Relaxed structures: Ru

In pure Ru, one Ru atom in 27 was replaced by Ni or Zn. All runs used one cell of 27 atoms, in which the atoms and the lattice relaxed.

Ni substituting for Ru in Ru (Fm-3m), 1 in 27, relaxed in PBE (Quantum ESPRESSO):
{"group": "Fm-3m", "cell": {"a": 11.4}, "sites": [["Ni", "4a", 0, 0, 0], ["Ru", "24e", 0, 0, 0.3331], ["Ru", "32f", 0.1664, 0.1664, 0.3336], ["Ru", "48h", 0, 0.1672, 0.1672]]}

Zn substituting for Ru in Ru (Fm-3m), 1 in 27, relaxed in PBE (Quantum ESPRESSO):
{"group": "Fm-3m", "cell": {"a": 11.431}, "sites": [["Ru", "24e", 0, 0, 0.333], ["Ru", "32f", 0.1664, 0.1664, 0.3336], ["Ru", "48h", 0, 0.1696, 0.1696], ["Zn", "4a", 0, 0, 0]]}
